Crystal record: TiZnBi (I4/mmm)

The starting structure is a calculated one from the Alexandria database (agm001002258).

Method
r2SCAN: meta-GGA DFT, gave the structure
HSE06: hybrid DFT, at the r2SCAN geometry
PBEsol: plane-wave DFT, relaxed for itself
PET-OMat-S: machine-learned potential, relaxed for itself

Computing times, on virtual CPUs of a shared Intel Xeon server
Method | k-points | One run
r2SCAN | 9×9×9 | 99 s on 1 CPU
PBEsol | 9×9×9 | 77 s on 1 CPU
r2SCAN+SOC | 9×9×9 | 1.8 min on 2 CPUs
HSE06 | 9×9×9 | 77 s on 12 CPUs
PET-OMat-S | n/a | under 1 s on 1 CPU
One run is the wall time to compute the 6-atom cell from scratch, at fixed geometry with those k-points, plus any analysis of its bands, orbitals and charges, which differs between methods.

HSE06 tends to make a metal's bands too wide and its moments too large, so a GGA is often nearer to measurement. The density of states is a broadened average over interpolated bands, and can be 20% or more from the value at the Fermi level itself.

Structure
{"space_group": "I4/mmm (No. 139)", "abc_angstrom": [4.209, 4.209, 13.816], "angles": [90, 90, 90], "sites": [["Ti", "4c", 0, 0.5, 0], ["Zn", "4e", 0, 0, 0.131], ["Bi", "4e", 0, 0, 0.3449]]}

Stability
At 0 K, PBEsol finds no imaginary vibration at the zone centre.

Properties
Formation energy (eV/atom): r2SCAN gives −0.210, PBEsol gives −0.202, PET-OMat-S gives −0.153
Volume per atom (Å³): r2SCAN gives 20.40, PBEsol gives 19.79, PET-OMat-S gives 21.08
Bulk modulus (GPa): PBEsol gives 75, PET-OMat-S gives 61
Density of states at E_F (states/eV per atom): r2SCAN gives 0.57, HSE06 gives 0.42, PBEsol gives 0.65
Shear modulus (GPa): PBEsol gives 43, PET-OMat-S gives 24
Debye temperature from elasticity (K): PBEsol gives 268, PET-OMat-S gives 202
Highest phonon at Γ (cm⁻¹): PBEsol gives 261, PET-OMat-S gives 234

It has no band gap in r2SCAN, and the states at the Fermi level are mainly Ti d. It has none in HSE06 either.